Tetragonal Sc3Ta3Cd2 from first principles

The starting structure is that of Zr3Al (Pm-3m), with Zr replaced by equal parts of Sc and Ta and Al replaced by Cd in one ordered arrangement.

How was it computed?
We optimised the atoms and lattice with plane-wave PBE in VASP, keeping the symmetry. For comparison we relaxed it with the machine-learned potential PET-OMat-S.

Computing times, on virtual CPUs of a shared server
Method | k-points | One run
PBE (VASP) | 9×9×5 | 2.2 min on 2 CPUs
PET-OMat-S | n/a | under 1 s on 1 CPU
One run is the wall time to compute the 8-atom cell from scratch, at fixed geometry with those k-points, plus any analysis of its bands, orbitals and charges, which differs between methods.

The density of states is a broadened average over interpolated bands, and can be 20% or more from the value at the Fermi level itself.

Where are the atoms?
The crystal is tetragonal (P-4m2). Its primitive cell in extended XYZ format, in Å:
8
Lattice="0 0 4.361 -4.361 0 0 0 -8.497 0" pbc="T T T"
Sc -2.18 -2.059 0
Sc -2.18 -4.248 2.18
Sc 0 -6.438 2.18
Cd 0 0 0
Cd 0 -4.248 0
Ta -2.18 0 2.18
Ta 0 -1.971 2.18
Ta -2.18 -6.526 0

What is known of its stability?
At 0 K, PET-OMat-S finds no imaginary vibration in a supercell of 32 atoms. In PBE it is unstable against its elements.

What does the calculation predict?
Property | Method and value
Formation energy (eV/atom) | PBE gives 0.132, PET-OMat-S gives 0.150
Volume per atom (Å³) | PBE gives 20.20, PET-OMat-S gives 20.24
Bulk modulus (GPa) | PET-OMat-S gives 94
Density of states at E_F (states/eV per atom) | PBE gives 0.77

It has no band gap in PBE, and the states at the Fermi level are mainly Ta d and Sc d.